Relaxed structures: RuRh5Ni2

In RuRh5Ni2, one Ru atom in 4 was replaced by Ag or Os. All runs used one cell of 32 atoms, in which the atoms and the lattice relaxed.

RuRh5Ni2 (I4/mmm), spin-polarized, relaxed in r2SCAN:
{"group": "I4/mmm", "cell": {"a": 5.316, "c": 7.445}, "sites": [["Ni", "4c", 0, 0.5, 0], ["Rh", "2b", 0, 0, 0.5], ["Rh", "8f", 0.25, 0.25, 0.25], ["Ru", "2a", 0, 0, 0]]}

RuRh5Ni2 (I4/mmm), spin-polarized, relaxed in PBEsol:
{"group": "I4/mmm", "cell": {"a": 5.272, "c": 7.397}, "sites": [["Ni", "4c", 0, 0.5, 0], ["Rh", "2b", 0, 0, 0.5], ["Rh", "8f", 0.25, 0.25, 0.25], ["Ru", "2a", 0, 0, 0]]}

RuRh5Ni2 (I4/mmm), spin-polarized, relaxed in r2SCAN+rVV10:
{"group": "I4/mmm", "cell": {"a": 5.298, "c": 7.421}, "sites": [["Ni", "4c", 0, 0.5, 0], ["Rh", "2b", 0, 0, 0.5], ["Rh", "8f", 0.25, 0.25, 0.25], ["Ru", "2a", 0, 0, 0]]}

Ag substituting for Ru in RuRh5Ni2 (I4/mmm), 1 in 4, spin-polarized, relaxed in r2SCAN:
{"group": "I4/mmm", "cell": {"a": 7.52, "c": 14.979}, "sites": [["Ag", "2a", 0, 0, 0], ["Ni", "8f", 0.25, 0.25, 0.25], ["Ni", "8h", 0.2461, 0.2461, 0.5], ["Rh", "4c", 0, 0.5, 0], ["Rh", "4e", 0, 0, 0.2492], ["Rh", "16n", 0, 0.2489, 0.3753], ["Rh", "16n", 0, 0.2543, 0.1285], ["Ru", "2b", 0, 0, 0.5], ["Ru", "4d", 0, 0.5, 0.25]]}

Ag substituting for Ru in RuRh5Ni2 (I4/mmm), 1 in 4, spin-polarized, relaxed in PBEsol:
{"group": "I4/mmm", "cell": {"a": 7.465, "c": 14.87}, "sites": [["Ag", "2a", 0, 0, 0], ["Ni", "8f", 0.25, 0.25, 0.25], ["Ni", "8h", 0.2451, 0.2451, 0.5], ["Rh", "4c", 0, 0.5, 0], ["Rh", "4e", 0, 0, 0.2495], ["Rh", "16n", 0, 0.2489, 0.3755], ["Rh", "16n", 0, 0.2542, 0.128], ["Ru", "2b", 0, 0, 0.5], ["Ru", "4d", 0, 0.5, 0.25]]}

Ag substituting for Ru in RuRh5Ni2 (I4/mmm), 1 in 4, spin-polarized, relaxed in r2SCAN+rVV10:
{"group": "I4/mmm", "cell": {"a": 7.493, "c": 14.926}, "sites": [["Ag", "2a", 0, 0, 0], ["Ni", "8f", 0.25, 0.25, 0.25], ["Ni", "8h", 0.2463, 0.2463, 0.5], ["Rh", "4c", 0, 0.5, 0], ["Rh", "4e", 0, 0, 0.2492], ["Rh", "16n", 0, 0.2489, 0.3753], ["Rh", "16n", 0, 0.2541, 0.1283], ["Ru", "2b", 0, 0, 0.5], ["Ru", "4d", 0, 0.5, 0.25]]}

Os substituting for Ru in RuRh5Ni2 (I4/mmm), 1 in 4, spin-polarized, relaxed in r2SCAN:
{"group": "I4/mmm", "cell": {"a": 7.52, "c": 14.887}, "sites": [["Ni", "8f", 0.25, 0.25, 0.25], ["Ni", "8h", 0.249, 0.249, 0], ["Os", "2a", 0, 0, 0], ["Rh", "4c", 0, 0.5, 0], ["Rh", "4e", 0, 0, 0.2504], ["Rh", "16n", 0, 0.2496, 0.1247], ["Rh", "16n", 0, 0.2501, 0.375], ["Ru", "2b", 0, 0, 0.5], ["Ru", "4d", 0, 0.5, 0.25]]}

Os substituting for Ru in RuRh5Ni2 (I4/mmm), 1 in 4, spin-polarized, relaxed in PBEsol:
{"group": "I4/mmm", "cell": {"a": 7.458, "c": 14.798}, "sites": [["Ni", "8f", 0.25, 0.25, 0.25], ["Ni", "8h", 0.2491, 0.2491, 0], ["Os", "2a", 0, 0, 0], ["Rh", "4c", 0, 0.5, 0], ["Rh", "4e", 0, 0, 0.2503], ["Rh", "16n", 0, 0.2498, 0.1247], ["Rh", "16n", 0, 0.2501, 0.3748], ["Ru", "2b", 0, 0, 0.5], ["Ru", "4d", 0, 0.5, 0.25]]}

Os substituting for Ru in RuRh5Ni2 (I4/mmm), 1 in 4, spin-polarized, relaxed in r2SCAN+rVV10:
{"group": "I4/mmm", "cell": {"a": 7.494, "c": 14.835}, "sites": [["Ni", "8f", 0.25, 0.25, 0.25], ["Ni", "8h", 0.249, 0.249, 0], ["Os", "2a", 0, 0, 0], ["Rh", "4c", 0, 0.5, 0], ["Rh", "4e", 0, 0, 0.2503], ["Rh", "16n", 0, 0.2497, 0.1247], ["Rh", "16n", 0, 0.2501, 0.375], ["Ru", "2b", 0, 0, 0.5], ["Ru", "4d", 0, 0.5, 0.25]]}
